Relaxed structures: HfNbAlC

One point defect at a time was put into HfNbAlC: Al vacancy; Hf-on-Nb antisite. The perfect cell has 32 atoms. Its lattice was held, and the atoms relaxed.

HfNbAlC (P-3m1), relaxed in r2SCAN:
{"group": "P-3m1", "cell": {"a": 3.188, "c": 14.124}, "sites": [["Al", "2d", "1/3", "2/3", 0.7432], ["C", "1a", 0, 0, 0], ["C", "1b", 0, 0, 0.5], ["Hf", "2d", "1/3", "2/3", 0.0902], ["Nb", "2d", "1/3", "2/3", 0.4141]]}

A neutral Al vacancy in HfNbAlC (P-3m1), 32-atom cell, relaxed in r2SCAN:
{"group": "P3m1", "cell": {"a": 6.376, "c": 14.124}, "sites": [["Al", "1c", "2/3", "1/3", 0.2575], ["Al", "3d", 0.0043, 0.5022, 0.7424], ["Al", "3d", 0.1662, 0.3324, 0.2565], ["C", "1b", "1/3", "2/3", 0.5065], ["C", "1b", "1/3", "2/3", 0.9976], ["C", "3d", 0.3337, 0.1668, 0.9977], ["C", "3d", 0.3358, 0.1679, 0.5011], ["Hf", "1a", 0, 0, 0.0884], ["Hf", "1c", "2/3", "1/3", 0.9079], ["Hf", "3d", 0.168, 0.336, 0.9086], ["Hf", "3d", 0.5003, 0.0005, 0.0893], ["Nb", "1a", 0, 0, 0.416], ["Nb", "1c", "2/3", "1/3", 0.5876], ["Nb", "3d", 0.0009, 0.5004, 0.4162], ["Nb", "3d", 0.1637, 0.3274, 0.5866]]}

A neutral Al vacancy in HfNbAlC (P-3m1), 32-atom cell, relaxed in PBEsol:
{"group": "P3m1", "cell": {"a": 6.34, "c": 14.048}, "sites": [["Al", "1c", "2/3", "1/3", 0.2577], ["Al", "3d", 0.1661, 0.3322, 0.2567], ["Al", "3d", 0.5008, 0.0017, 0.7423], ["C", "1b", "1/3", "2/3", 0.5063], ["C", "1b", "1/3", "2/3", 0.9976], ["C", "3d", 0.3333, 0.1667, 0.9979], ["C", "3d", 0.3352, 0.1676, 0.5013], ["Hf", "1a", 0, 0, 0.0883], ["Hf", "1c", "2/3", "1/3", 0.9083], ["Hf", "3d", 0.1677, 0.3354, 0.9081], ["Hf", "3d", 0.5002, 0.0003, 0.0891], ["Nb", "1a", 0, 0, 0.4169], ["Nb", "1c", "2/3", "1/3", 0.5865], ["Nb", "3d", 0.001, 0.5005, 0.4169], ["Nb", "3d", 0.1641, 0.3282, 0.5862]]}

A neutral Hf-on-Nb antisite in HfNbAlC (P-3m1), 32-atom cell, relaxed in r2SCAN:
{"group": "P3m1", "cell": {"a": 6.376, "c": 14.124}, "sites": [["Al", "1a", 0, 0, 0.744], ["Al", "1c", "2/3", "1/3", 0.2575], ["Al", "3d", 0.0013, 0.5007, 0.744], ["Al", "3d", 0.1728, 0.3457, 0.2547], ["C", "1b", "1/3", "2/3", 0.5009], ["C", "1b", "1/3", "2/3", 0.9993], ["C", "3d", 0.333, 0.1665, 0.9999], ["C", "3d", 0.3352, 0.1676, 0.5009], ["Hf", "1a", 0, 0, 0.0909], ["Hf", "1a", 0, 0, 0.4103], ["Hf", "1c", "2/3", "1/3", 0.9094], ["Hf", "3d", 0.1666, 0.3331, 0.9095], ["Hf", "3d", 0.5001, 0.0001, 0.0891], ["Nb", "1c", "2/3", "1/3", 0.5875], ["Nb", "3d", 0.1665, 0.3329, 0.5869], ["Nb", "3d", 0.5004, 0.0009, 0.4151]]}

A neutral Hf-on-Nb antisite in HfNbAlC (P-3m1), 32-atom cell, relaxed in PBEsol:
{"group": "P3m1", "cell": {"a": 6.34, "c": 14.048}, "sites": [["Al", "1a", 0, 0, 0.7438], ["Al", "1c", "2/3", "1/3", 0.2575], ["Al", "3d", 0.0009, 0.5004, 0.7438], ["Al", "3d", 0.1723, 0.3446, 0.2548], ["C", "1b", "1/3", "2/3", 0.5008], ["C", "1b", "1/3", "2/3", 0.9993], ["C", "3d", 0.333, 0.1665, 0.9999], ["C", "3d", 0.335, 0.1675, 0.5011], ["Hf", "1a", 0, 0, 0.0906], ["Hf", "1a", 0, 0, 0.4109], ["Hf", "1c", "2/3", "1/3", 0.9095], ["Hf", "3d", 0.1666, 0.3332, 0.9097], ["Hf", "3d", 0.5001, 0.0002, 0.0891], ["Nb", "1c", "2/3", "1/3", 0.5868], ["Nb", "3d", 0.1665, 0.3331, 0.5861], ["Nb", "3d", 0.5005, 0.0009, 0.4159]]}
